Relaxed structures: Ag7Cu

In Ag7Cu, every Ag atom was replaced by Pd, Au or Hg. Each began in the structure of Ag7Cu, and the atoms and the lattice relaxed within its symmetry.

Ag7Cu (I4/mmm), relaxed in vdW-DF3-opt2 (Quantum ESPRESSO):
{"group": "I4/mmm", "cell": {"a": 4.065, "c": 16.004}, "sites": [["Ag", "2b", 0, 0, 0.5], ["Ag", "4e", 0, 0, 0.2502], ["Ag", "8g", 0, 0.5, 0.1209], ["Cu", "2a", 0, 0, 0]]}

Ag7Cu (I4/mmm), relaxed in HSE06 (our DFT code):
{"group": "I4/mmm", "cell": {"a": 4.092, "c": 16.298}, "sites": [["Ag", "2b", 0, 0, 0.5], ["Ag", "4e", 0, 0, 0.2503], ["Ag", "8g", 0, 0.5, 0.121], ["Cu", "2a", 0, 0, 0]]}

Pd7Cu (I4/mmm), relaxed in vdW-DF3-opt2 (Quantum ESPRESSO):
{"group": "I4/mmm", "cell": {"a": 3.873, "c": 15.532}, "sites": [["Cu", "2a", 0, 0, 0], ["Pd", "2b", 0, 0, 0.5], ["Pd", "4e", 0, 0, 0.2513], ["Pd", "8g", 0, 0.5, 0.1215]]}

Pd7Cu (I4/mmm), relaxed in r2SCAN (our DFT code):
{"group": "I4/mmm", "cell": {"a": 3.869, "c": 15.527}, "sites": [["Cu", "2a", 0, 0, 0], ["Pd", "2b", 0, 0, 0.5], ["Pd", "4e", 0, 0, 0.2514], ["Pd", "8g", 0, 0.5, 0.1212]]}

Au7Cu (I4/mmm), relaxed in vdW-DF3-opt2 (Quantum ESPRESSO):
{"group": "I4/mmm", "cell": {"a": 4.069, "c": 16.241}, "sites": [["Au", "2b", 0, 0, 0.5], ["Au", "4e", 0, 0, 0.251], ["Au", "8g", 0, 0.5, 0.1203], ["Cu", "2a", 0, 0, 0]]}

Hg7Cu (I4/mmm), unstable to distortion according to a learned potential, relaxed in vdW-DF3-opt2 (Quantum ESPRESSO):
{"group": "I4/mmm", "cell": {"a": 4.357, "c": 19.061}, "sites": [["Cu", "2a", 0, 0, 0], ["Hg", "2b", 0, 0, 0.5], ["Hg", "4e", 0, 0, 0.2504], ["Hg", "8g", 0, 0.5, 0.1149]]}

Hg7Cu (I4/mmm), unstable to distortion according to a learned potential, relaxed in r2SCAN (our DFT code) (doubtful: it relaxed to a cell whose proportions differ from the given one's by over 8%):
{"group": "I4/mmm", "cell": {"a": 4.301, "c": 19.942}, "sites": [["Cu", "2a", 0, 0, 0], ["Hg", "2b", 0, 0, 0.5], ["Hg", "4e", 0, 0, 0.2594], ["Hg", "8g", 0, 0.5, 0.1125]]}

Hg7Cu (I4/mmm), unstable to distortion according to a learned potential, relaxed in HSE06 (our DFT code):
{"group": "I4/mmm", "cell": {"a": 4.427, "c": 18.644}, "sites": [["Cu", "2a", 0, 0, 0], ["Hg", "2b", 0, 0, 0.5], ["Hg", "4e", 0, 0, 0.2491], ["Hg", "8g", 0, 0.5, 0.1153]]}

Pd7Cu (I4/mmm), held on the lattice of Ag7Cu, relaxed in PBEsol (our DFT code):
{"group": "I4/mmm", "cell": {"a": 4.022, "c": 15.856}, "sites": [["Cu", "2a", 0, 0, 0], ["Pd", "2b", 0, 0, 0.5], ["Pd", "4e", 0, 0, 0.2516], ["Pd", "8g", 0, 0.5, 0.1218]]}

Pd7Cu (I4/mmm), held on the lattice of Ag7Cu, relaxed in vdW-DF3-opt2 (Quantum ESPRESSO):
{"group": "I4/mmm", "cell": {"a": 4.065, "c": 16.003}, "sites": [["Cu", "2a", 0, 0, 0], ["Pd", "2b", 0, 0, 0.5], ["Pd", "4e", 0, 0, 0.2516], ["Pd", "8g", 0, 0.5, 0.1215]]}

Pd7Cu (I4/mmm), held on the lattice of Ag7Cu, relaxed in r2SCAN (our DFT code):
{"group": "I4/mmm", "cell": {"a": 4.071, "c": 16.005}, "sites": [["Cu", "2a", 0, 0, 0], ["Pd", "2b", 0, 0, 0.5], ["Pd", "4e", 0, 0, 0.2519], ["Pd", "8g", 0, 0.5, 0.121]]}
